Relaxed structures: Ti3RuZn2

A uniaxial stress strained Ti3RuZn2 along [001]. Positive strain is tensile. The atoms and the rest of the lattice relaxed, so that the only stress is the imposed one.

Ti3RuZn2 (P4/mmm), +1% uniaxial strain along [001], relaxed in r2SCAN (VASP):
{"group": "P4/mmm", "cell": {"a": 3.093, "c": 9.422}, "sites": [["Ru", "1d", 0.5, 0.5, 0.5], ["Ti", "1a", 0, 0, 0], ["Ti", "2g", 0, 0, 0.3401], ["Zn", "2h", 0.5, 0.5, 0.1698]]}

Ti3RuZn2 (P4/mmm), +1% uniaxial strain along [001], relaxed in PBEsol (VASP):
{"group": "P4/mmm", "cell": {"a": 3.067, "c": 9.355}, "sites": [["Ru", "1d", 0.5, 0.5, 0.5], ["Ti", "1a", 0, 0, 0], ["Ti", "2g", 0, 0, 0.3406], ["Zn", "2h", 0.5, 0.5, 0.1698]]}

Ti3RuZn2 (P4/mmm), +2% uniaxial strain along [001], relaxed in r2SCAN (VASP):
{"group": "P4/mmm", "cell": {"a": 3.082, "c": 9.515}, "sites": [["Ru", "1d", 0.5, 0.5, 0.5], ["Ti", "1a", 0, 0, 0], ["Ti", "2g", 0, 0, 0.3409], ["Zn", "2h", 0.5, 0.5, 0.1701]]}

Ti3RuZn2 (P4/mmm), +2% uniaxial strain along [001], relaxed in PBEsol (VASP):
{"group": "P4/mmm", "cell": {"a": 3.057, "c": 9.448}, "sites": [["Ru", "1d", 0.5, 0.5, 0.5], ["Ti", "1a", 0, 0, 0], ["Ti", "2g", 0, 0, 0.3415], ["Zn", "2h", 0.5, 0.5, 0.17]]}

Ti3RuZn2 (P4/mmm), +3% uniaxial strain along [001], relaxed in r2SCAN (VASP):
{"group": "P4/mmm", "cell": {"a": 3.073, "c": 9.609}, "sites": [["Ru", "1d", 0.5, 0.5, 0.5], ["Ti", "1a", 0, 0, 0], ["Ti", "2g", 0, 0, 0.3418], ["Zn", "2h", 0.5, 0.5, 0.1703]]}

Ti3RuZn2 (P4/mmm), +3% uniaxial strain along [001], relaxed in PBEsol (VASP):
{"group": "P4/mmm", "cell": {"a": 3.047, "c": 9.541}, "sites": [["Ru", "1d", 0.5, 0.5, 0.5], ["Ti", "1a", 0, 0, 0], ["Ti", "2g", 0, 0, 0.3424], ["Zn", "2h", 0.5, 0.5, 0.1703]]}

Ti3RuZn2 (P4/mmm), +3% uniaxial strain along [001], other dimensions held, relaxed in r2SCAN (VASP):
{"group": "P4/mmm", "cell": {"a": 3.102, "c": 9.609}, "sites": [["Ru", "1d", 0.5, 0.5, 0.5], ["Ti", "1a", 0, 0, 0], ["Ti", "2g", 0, 0, 0.3419], ["Zn", "2h", 0.5, 0.5, 0.1706]]}

Ti3RuZn2 (P4/mmm), +3% uniaxial strain along [001], other dimensions held, relaxed in PBEsol (VASP):
{"group": "P4/mmm", "cell": {"a": 3.078, "c": 9.541}, "sites": [["Ru", "1d", 0.5, 0.5, 0.5], ["Ti", "1a", 0, 0, 0], ["Ti", "2g", 0, 0, 0.3425], ["Zn", "2h", 0.5, 0.5, 0.1705]]}
